Computed properties of Ta8Co3Si (P422)

This crystal was derived from Ta2Si (I4/mcm) by replacing 75% of the Si by Co in an ordered pattern.

We optimised the atoms and lattice with plane-wave r2SCAN, keeping the symmetry. For comparison we relaxed it with the hybrid HSE06, PBEsol and the machine-learned potential SevenNet-l3i5.

Computing times, on virtual CPUs of a shared AMD EPYC server
Method | k-points | One run
r2SCAN | 6×5×5 | 88 s on 1 CPU
PBEsol | 6×5×5 | 45 s on 1 CPU
r2SCAN (second run) | 6×5×5 | 63 s on 1 CPU
HSE06 | 6×5×5 | 70 s on 6 CPUs
SevenNet-l3i5 | n/a | under 1 s on 1 CPU
One run is the wall time to compute the 12-atom cell from scratch, at fixed geometry with those k-points, plus any analysis of its bands, orbitals and charges, which differs between methods.

The properties listed below are for a state with no moment on Co. HSE06 tends to make a metal's bands too wide and its moments too large, so a GGA is often nearer to measurement. The density of states is a broadened average over interpolated bands, and can be 20% or more from the value at the Fermi level itself.

data_Ta8Co3Si
_symmetry_space_group_name_H-M 'P422'
_symmetry_Int_Tables_number 89
_cell_length_a 6.115
_cell_length_b 6.115
_cell_length_c 4.987
_cell_angle_alpha 90
_cell_angle_beta 90
_cell_angle_gamma 90
loop_
_atom_site_label
_atom_site_fract_x
_atom_site_fract_y
_atom_site_fract_z
Co1 0 0 0
Si1 0.5 0.5 0.5
Co2 0 0 0.5
Co3 0.5 0.5 0
Ta1 0.1573 0.3354 0.2474

At 0 K, r2SCAN finds no imaginary vibration at the zone centre. Its r2SCAN energy of mixing from Ta2Si and Ta2Co in the I4/mcm structure is −10 meV/atom.

Property | r2SCAN | HSE06 | PBEsol | SevenNet-l3i5
Formation energy (eV/atom) | −0.301 | −0.213 | −0.358 | −0.348
Volume per atom (Å³) | 15.54 | 15.50 | 15.31 | 15.84
Bulk modulus (GPa) | n/a | 238 | 235 | 206
Density of states within 0.4 eV of E_F (states/eV per atom) | 0.85 | 0.64 | 0.90 | n/a
Shear modulus (GPa) | n/a | 93 | 95 | 46
Debye temperature from elasticity (K) | n/a | 336 | 339 | 240

It has no band gap in r2SCAN, and the states at the Fermi level are mainly Ta d and Co d. It has none in HSE06 either.